Crystal record: Y4Os2Ni2SiGe7 (Cm)

Y4Os2Ni2SiGe7 was modelled from Y2FeNiGe4 (Amm2) by replacing Fe by Os, then replacing 12.5% of the Ge by Si in an ordered pattern.

How was it computed?
r2SCAN: meta-GGA DFT (our DFT code), gave the structure
HSE06: hybrid DFT (our DFT code), relaxed for itself
PBEsol: plane-wave DFT (our DFT code), relaxed for itself

Computing times, on virtual CPUs of a shared AMD EPYC server
Method | k-points | One run
r2SCAN (our DFT code) | 5×5×4 | 4.4 min on 1 CPU
r2SCAN (VASP) | 5×5×4 | not given
PBEsol (our DFT code) | 5×5×4 | 2.4 min on 1 CPU
HSEsol (our DFT code) | 5×5×4 | 2.9 min on 8 CPUs
HSE06 (our DFT code) | 5×5×4 | 3 min on 8 CPUs
One run is the wall time to compute the 16-atom cell from scratch, at fixed geometry with those k-points, plus any analysis of its bands, orbitals and charges, which differs between methods.

The properties listed below are for a state with no moment on Ni. HSE06 tends to make a metal's bands too wide and its moments too large, so a GGA is often nearer to measurement. The density of states is a broadened average over interpolated bands, and can be 20% or more from the value at the Fermi level itself. A review of the runs doubts the volume per atom and density of states from HSE06 (our DFT code), as this method may have relaxed the cell to another structure than the given one.

Where are the atoms?
The crystal is monoclinic (Cm). Its primitive cell in extended XYZ format, in Å:
16
Lattice="4.2085 4.1228 0.0104 -4.2085 4.1228 0.0104 0 -2.0398 8.4597" pbc="T T T"
Os 0 -0.029 3.602
Os 0 4.176 3.598
Ni -2.151 2.065 1.165
Ni 2.151 2.065 1.165
Si 0 6.203 2.329
Ge 0 2.072 2.263
Ge 0 -0.037 5.991
Ge 0 4.107 5.984
Ge -2.097 4.177 7.373
Ge 2.097 4.177 7.373
Ge -2.108 4.122 2.331
Ge 2.108 4.122 2.331
Y 0 0.007 0.042
Y 0 4.151 0.049
Y -2.095 2.055 4.835
Y 2.095 2.055 4.835

What is known of its stability?
At 0 K, the machine-learned potential PET-OMat-S finds no imaginary vibration in a supercell of 64 atoms. Its r2SCAN energy of mixing from Y2OsNiGe4 and Y2OsNiSi4 in the Amm2 structure is −11 meV/atom.

What does the calculation predict?
Method | Formation energy (eV/atom) | Volume per atom (Å³) | Density of states within 0.4 eV of E_F (states/eV per atom)
r2SCAN | −0.634 | 18.36 | 0.46
HSE06 | −0.655 | 18.33 | 0.36
PBEsol | −0.638 | 17.99 | 0.50

It has no band gap in r2SCAN. It has none in HSEsol or HSE06 either.